Relaxed structures: BiNbO4

In BiNbO4, every Bi atom was replaced by P, As, In or Sb. Each began in the structure of BiNbO4, and the atoms and the lattice relaxed within its symmetry.

PNbO4 (I41/a), unstable to distortion according to a learned potential, relaxed in PBEsol:
{"group": "I4_1/a", "origin": 2, "cell": {"a": 4.767, "c": 10.091}, "sites": [["Nb", "4a", 0, 0.25, 0.125], ["O", "16f", 0.1299, 0.0011, 0.7055], ["P", "4b", 0, 0.25, 0.625]]}

PNbO4 (I41/a), unstable to distortion according to a learned potential, relaxed in r2SCAN+rVV10:
{"group": "I4_1/a", "origin": 2, "cell": {"a": 4.754, "c": 10.195}, "sites": [["Nb", "4a", 0, 0.25, 0.125], ["O", "16f", 0.1254, 0.0017, 0.7047], ["P", "4b", 0, 0.25, 0.625]]}

AsNbO4 (I41/a), unstable to distortion according to a learned potential, relaxed in PBEsol:
{"group": "I4_1/a", "origin": 2, "cell": {"a": 5.017, "c": 10.474}, "sites": [["As", "4b", 0, 0.25, 0.625], ["Nb", "4a", 0, 0.25, 0.125], ["O", "16f", 0.2071, 0.0009, 0.2186]]}

AsNbO4 (I41/a), unstable to distortion according to a learned potential, relaxed in r2SCAN+rVV10:
{"group": "I4_1/a", "origin": 2, "cell": {"a": 5.016, "c": 10.568}, "sites": [["As", "4b", 0, 0.25, 0.625], ["Nb", "4a", 0, 0.25, 0.125], ["O", "16f", 0.2102, 0.0014, 0.2163]]}

InNbO4 (I41/a), unstable to distortion according to a learned potential, relaxed in r2SCAN+rVV10:
{"group": "I4_1/a", "origin": 2, "cell": {"a": 5.045, "c": 10.723}, "sites": [["In", "4b", 0, 0.25, 0.625], ["Nb", "4a", 0, 0.25, 0.125], ["O", "16f", 0.2025, 0.5, 0.7854]]}

SbNbO4 (I41/a), unstable to distortion according to a learned potential, relaxed in r2SCAN:
{"group": "I4_1/a", "origin": 2, "cell": {"a": 5.241, "c": 11.084}, "sites": [["Nb", "4a", 0, 0.25, 0.125], ["O", "16f", 0.179, 0.0036, 0.2146], ["Sb", "4b", 0, 0.25, 0.625]]}

SbNbO4 (I41/a), unstable to distortion according to a learned potential, relaxed in PBEsol:
{"group": "I4_1/a", "origin": 2, "cell": {"a": 5.224, "c": 10.991}, "sites": [["Nb", "4a", 0, 0.25, 0.125], ["O", "16f", 0.1814, 0.0048, 0.2159], ["Sb", "4b", 0, 0.25, 0.625]]}

SbNbO4 (I41/a), unstable to distortion according to a learned potential, relaxed in r2SCAN+rVV10:
{"group": "I4_1/a", "origin": 2, "cell": {"a": 5.225, "c": 11.01}, "sites": [["Nb", "4a", 0, 0.25, 0.125], ["O", "16f", 0.1813, 0.0045, 0.2155], ["Sb", "4b", 0, 0.25, 0.625]]}

InNbO4 (I41/a), held on the lattice of BiNbO4, relaxed in r2SCAN:
{"group": "I4_1/a", "origin": 2, "cell": {"a": 5.322, "c": 11.344}, "sites": [["In", "4b", 0, 0.25, 0.625], ["Nb", "4a", 0, 0.25, 0.125], ["O", "16f", 0.1887, 0.4983, 0.7946]]}

InNbO4 (I41/a), held on the lattice of BiNbO4, relaxed in PBEsol:
{"group": "I4_1/a", "origin": 2, "cell": {"a": 5.306, "c": 11.261}, "sites": [["In", "4b", 0, 0.25, 0.625], ["Nb", "4a", 0, 0.25, 0.125], ["O", "16f", 0.186, 0.4982, 0.7924]]}

InNbO4 (I41/a), held on the lattice of BiNbO4, relaxed in r2SCAN+rVV10:
{"group": "I4_1/a", "origin": 2, "cell": {"a": 5.306, "c": 11.27}, "sites": [["In", "4b", 0, 0.25, 0.625], ["Nb", "4a", 0, 0.25, 0.125], ["O", "16f", 0.1876, 0.4977, 0.7932]]}
